Relaxed structures: LiGeTaO5

In LiGeTaO5, one Li atom in 4 was replaced by Na or Co. All runs used one cell of 32 atoms, in which the atoms and the lattice relaxed.

Na substituting for Li in LiGeTaO5 (C2/c), 1 in 4, relaxed in PBEsol (VASP):
32
Lattice="-7.5645 0 -0.0191 0.1252 -4.1476 6.5693 0.1252 4.1476 6.5693" pbc="T T T"
Ta -0.022 -0.019 0.032
O -5.841 -0.033 0.986
O -0.947 -0.597 1.644
O -3.607 -0.013 2.358
Ta -1.839 0.011 3.284
O -5.744 2.177 3.628
O -1.967 -1.905 3.742
O -0.099 0.164 4.193
Ge -2.743 -2.947 4.92
Na -6.525 -1.614 4.91
O -2.743 0.581 4.92
Ge -6.525 1.268 4.91
Li -2.743 2.583 4.92
O -5.387 0.164 5.646
O -3.519 -1.905 6.098
O -7.306 2.177 6.193
Ta -3.647 0.011 6.556
O -0.058 -2.239 6.993
O -3.777 1.955 7.003
O -1.879 -0.013 7.482
Li -0.7 1.554 7.998
Ge -0.799 -1.191 8.207
O -4.538 -0.597 8.195
Ge -4.562 2.957 8.202
Li -4.66 -2.594 8.411
O -7.209 -0.033 8.835
O -1.584 -2.193 9.406
O -5.302 1.909 9.416
Ta -5.464 -0.019 9.807
O -3.722 0.03 10.784
O -6.4 0.338 11.48
O -1.513 0.03 12.194

Co substituting for Li in LiGeTaO5 (C2/c), 1 in 4, spin-polarized, relaxed in PBEsol (VASP):
32
Lattice="-7.6287 0 0.0462 0.07 -4.0347 6.5389 0.07 4.0347 6.5389" pbc="T T T"
Ta -0.013 0.003 0.029
O -5.89 0.086 1.02
O -0.913 -0.541 1.673
O -3.56 0.061 2.247
Ta -1.866 0.021 3.285
O -2.119 -1.919 3.64
O -5.92 2.109 3.664
O -0.126 -0.097 4.3
Ge -2.808 -2.9 4.922
Co -6.623 -1.736 4.945
O -2.808 0.538 4.922
Ge -6.623 1.137 4.945
Li -2.808 2.488 4.922
O -5.491 -0.097 5.543
O -3.498 -1.919 6.203
O -7.325 2.109 6.225
Ta -3.75 0.021 6.558
O -0.181 -2.073 6.908
O -4.025 1.937 6.903
O -2.056 0.061 7.596
Li -4.577 -2.464 7.978
Ge -0.864 -1.088 8.19
O -4.704 -0.541 8.17
Ge -4.683 2.946 8.192
Li -0.97 1.571 8.404
O -7.356 0.086 8.87
O -1.521 -2.097 9.479
O -5.366 1.962 9.474
Ta -5.604 0.003 9.814
O -3.877 -0.03 10.807
O -6.553 0.394 11.484
O -1.599 -0.03 12.114
